Relaxed structures: LiHfPtAl

In LiHfPtAl, every Al atom was replaced by Ga, In or Tl. Each began in the structure of LiHfPtAl, and the atoms and the lattice relaxed within its symmetry.

LiHfPtAl (F-43m), relaxed in LDA (ABINIT):
{"group": "F-43m", "cell": {"a": 6.191}, "sites": [["Al", "4d", 0.25, 0.25, 0.75], ["Hf", "4c", 0.25, 0.25, 0.25], ["Li", "4a", 0, 0, 0], ["Pt", "4b", 0, 0, 0.5]]}

LiHfPtAl (F-43m), relaxed in r2SCAN+rVV10 (VASP):
{"group": "F-43m", "cell": {"a": 6.27}, "sites": [["Al", "4d", 0.25, 0.25, 0.75], ["Hf", "4c", 0.25, 0.25, 0.25], ["Li", "4a", 0, 0, 0], ["Pt", "4b", 0, 0, 0.5]]}

LiHfPtAl (F-43m), relaxed in HSE06 (VASP):
{"group": "F-43m", "cell": {"a": 6.269}, "sites": [["Al", "4d", 0.25, 0.25, 0.75], ["Hf", "4c", 0.25, 0.25, 0.25], ["Li", "4a", 0, 0, 0], ["Pt", "4b", 0, 0, 0.5]]}

LiHfPtGa (F-43m), relaxed in LDA (ABINIT):
{"group": "F-43m", "cell": {"a": 6.165}, "sites": [["Ga", "4d", 0.25, 0.25, 0.75], ["Hf", "4c", 0.25, 0.25, 0.25], ["Li", "4a", 0, 0, 0], ["Pt", "4b", 0, 0, 0.5]]}

LiHfPtGa (F-43m), relaxed in r2SCAN+rVV10 (VASP):
{"group": "F-43m", "cell": {"a": 6.248}, "sites": [["Ga", "4d", 0.25, 0.25, 0.75], ["Hf", "4c", 0.25, 0.25, 0.25], ["Li", "4a", 0, 0, 0], ["Pt", "4b", 0, 0, 0.5]]}

LiHfPtIn (F-43m), relaxed in LDA (ABINIT):
{"group": "F-43m", "cell": {"a": 6.358}, "sites": [["Hf", "4c", 0.25, 0.25, 0.25], ["In", "4d", 0.25, 0.25, 0.75], ["Li", "4a", 0, 0, 0], ["Pt", "4b", 0, 0, 0.5]]}

LiHfPtIn (F-43m), relaxed in r2SCAN+rVV10 (VASP):
{"group": "F-43m", "cell": {"a": 6.449}, "sites": [["Hf", "4c", 0.25, 0.25, 0.25], ["In", "4d", 0.25, 0.25, 0.75], ["Li", "4a", 0, 0, 0], ["Pt", "4b", 0, 0, 0.5]]}

LiHfPtIn (F-43m), relaxed in HSE06 (VASP):
{"group": "F-43m", "cell": {"a": 6.451}, "sites": [["Hf", "4c", 0.25, 0.25, 0.25], ["In", "4d", 0.25, 0.25, 0.75], ["Li", "4a", 0, 0, 0], ["Pt", "4b", 0, 0, 0.5]]}

LiHfPtTl (F-43m), relaxed in LDA (ABINIT):
{"group": "F-43m", "cell": {"a": 6.408}, "sites": [["Hf", "4c", 0.25, 0.25, 0.25], ["Li", "4a", 0, 0, 0], ["Pt", "4b", 0, 0, 0.5], ["Tl", "4d", 0.25, 0.25, 0.75]]}

LiHfPtTl (F-43m), relaxed in r2SCAN+rVV10 (VASP):
{"group": "F-43m", "cell": {"a": 6.493}, "sites": [["Hf", "4c", 0.25, 0.25, 0.25], ["Li", "4a", 0, 0, 0], ["Pt", "4b", 0, 0, 0.5], ["Tl", "4d", 0.25, 0.25, 0.75]]}

LiHfPtTl (F-43m), relaxed in HSE06 (VASP):
{"group": "F-43m", "cell": {"a": 6.496}, "sites": [["Hf", "4c", 0.25, 0.25, 0.25], ["Li", "4a", 0, 0, 0], ["Pt", "4b", 0, 0, 0.5], ["Tl", "4d", 0.25, 0.25, 0.75]]}

LiHfPtIn (F-43m), held on the lattice of LiHfPtAl, relaxed in r2SCAN (VASP):
{"group": "F-43m", "cell": {"a": 6.279}, "sites": [["Hf", "4c", 0.25, 0.25, 0.25], ["In", "4d", 0.25, 0.25, 0.75], ["Li", "4a", 0, 0, 0], ["Pt", "4b", 0, 0, 0.5]]}

LiHfPtIn (F-43m), held on the lattice of LiHfPtAl, relaxed in PBEsol (Quantum ESPRESSO):
{"group": "F-43m", "cell": {"a": 6.271}, "sites": [["Hf", "4c", 0.25, 0.25, 0.25], ["In", "4d", 0.25, 0.25, 0.75], ["Li", "4a", 0, 0, 0], ["Pt", "4b", 0, 0, 0.5]]}

LiHfPtIn (F-43m), held on the lattice of LiHfPtAl, relaxed in LDA (ABINIT):
{"group": "F-43m", "cell": {"a": 6.192}, "sites": [["Hf", "4c", 0.25, 0.25, 0.25], ["In", "4d", 0.25, 0.25, 0.75], ["Li", "4a", 0, 0, 0], ["Pt", "4b", 0, 0, 0.5]]}

LiHfPtIn (F-43m), held on the lattice of LiHfPtAl, relaxed in r2SCAN+rVV10 (VASP):
{"group": "F-43m", "cell": {"a": 6.27}, "sites": [["Hf", "4c", 0.25, 0.25, 0.25], ["In", "4d", 0.25, 0.25, 0.75], ["Li", "4a", 0, 0, 0], ["Pt", "4b", 0, 0, 0.5]]}

LiHfPtIn (F-43m), held on the lattice of LiHfPtAl, relaxed in HSE06 (VASP):
{"group": "F-43m", "cell": {"a": 6.269}, "sites": [["Hf", "4c", 0.25, 0.25, 0.25], ["In", "4d", 0.25, 0.25, 0.75], ["Li", "4a", 0, 0, 0], ["Pt", "4b", 0, 0, 0.5]]}
